Relaxed structures: AgInSe2

Shear strain was applied to AgInSe2 between [0001] and [11-20]. The strain is the decrease of the right angle between them, in hundredths of a radian. Only the atoms relaxed in the strained cells.

AgInSe2 (R-3m), +1.2% shear strain between [0001] and [11-20], relaxed in r2SCAN (VASP):
{"group": "P-1", "cell": {"a": 3.965, "b": 3.965, "c": 6.991, "alpha": 89.67, "beta": 73.87, "gamma": 60.0}, "sites": [["Ag", "1a", 0, 0, 0], ["In", "1g", 0, 0.5, 0.5], ["Se", "2i", 0.476, 0.7662, 0.2604]]}

AgInSe2 (R-3m), +2.4% shear strain between [0001] and [11-20], relaxed in r2SCAN (VASP):
{"group": "P-1", "cell": {"a": 3.965, "b": 3.965, "c": 6.969, "alpha": 89.35, "beta": 74.15, "gamma": 60.0}, "sites": [["Ag", "1a", 0, 0, 0], ["In", "1g", 0, 0.5, 0.5], ["Se", "2i", 0.4672, 0.7718, 0.2605]]}

AgInSe2 (R-3m), +2.4% shear strain between [0001] and [11-20], relaxed in PBEsol (VASP):
{"group": "P-1", "cell": {"a": 3.942, "b": 3.942, "c": 6.789, "alpha": 89.35, "beta": 73.8, "gamma": 60.0}, "sites": [["Ag", "1a", 0, 0, 0], ["In", "1g", 0, 0.5, 0.5], ["Se", "2i", 0.4853, 0.7632, 0.2493]]}

AgInSe2 (R-3m), +3.6% shear strain between [0001] and [11-20], relaxed in r2SCAN (VASP):
{"group": "P-1", "cell": {"a": 3.965, "b": 3.965, "c": 6.947, "alpha": 89.02, "beta": 74.44, "gamma": 60.01}, "sites": [["Ag", "1a", 0, 0, 0], ["In", "1g", 0, 0.5, 0.5], ["Se", "2i", 0.4614, 0.7763, 0.2608]]}

AgInSe2 (R-3m), +3.6% shear strain between [0001] and [11-20], relaxed in PBEsol (VASP):
{"group": "P-1", "cell": {"a": 3.942, "b": 3.942, "c": 6.768, "alpha": 89.02, "beta": 74.09, "gamma": 60.01}, "sites": [["Ag", "1a", 0, 0, 0], ["In", "1g", 0, 0.5, 0.5], ["Se", "2i", 0.4797, 0.768, 0.2499]]}
